Crystal record: Ca3Cd2Ge4 (C2/m)

This crystal was derived from Ba3In2Ge4 (C2/m) by replacing Ba by Ca, then replacing In by Cd.

Method
We optimised the atoms and lattice with plane-wave r2SCAN in VASP, keeping the symmetry. For comparison we relaxed it with PBEsol (GPAW) and the machine-learned potential SevenNet-0.

Computing times, on virtual CPUs of a shared Intel Xeon server
Method | k-points | One run
r2SCAN (VASP) | 7×7×4 | not given
r2SCAN (GPAW) | 7×7×4 | 7.9 min on 8 CPUs
PBEsol (GPAW) | 7×7×4 | 2.7 min on 6 CPUs
MS-B86bl (VASP) | 7×7×4 | not given
SCAN (VASP) | 7×7×4 | not given
HSE06 (VASP) | 8×8×4 | not given
SevenNet-0 | n/a | under 1 s on 1 CPU
One run is the wall time to compute the 9-atom cell from scratch, at fixed geometry with those k-points, plus any analysis of its bands, orbitals and charges, which differs between methods. HSE06 (VASP) takes its exact exchange from every second k-point along each axis.

The density of states is a broadened average over interpolated bands, and can be 20% or more from the value at the Fermi level itself.

Structure
data_Ca3Cd2Ge4
_symmetry_space_group_name_H-M 'C2/m'
_symmetry_Int_Tables_number 12
_cell_length_a 11.682
_cell_length_b 4.365
_cell_length_c 8.549
_cell_angle_alpha 90
_cell_angle_beta 105.55
_cell_angle_gamma 90
loop_
_atom_site_label
_atom_site_fract_x
_atom_site_fract_y
_atom_site_fract_z
Ge1 0.0649 0 0.3986
Ge2 0.7073 0 0.0525
Cd1 0.3061 0 0.6355
Ca1 0 0 0
Ca2 0.3852 0 0.299

Properties
Property | r2SCAN | PBEsol | SevenNet-0
Formation energy (eV/atom) | −0.510 | −0.485 | −0.484
Volume per atom (Å³) | 23.33 | 22.66 | 23.98
Bulk modulus (GPa) | n/a | n/a | 43
Density of states at E_F (states/eV per atom) | 0.18 | 0.22 | n/a

It has no band gap in r2SCAN, and the states at the Fermi level are mainly Ge p and Ca d. It has none in HSE06 either.

Stability
At 0 K, SevenNet-0 finds no imaginary vibration in a supercell of 72 atoms.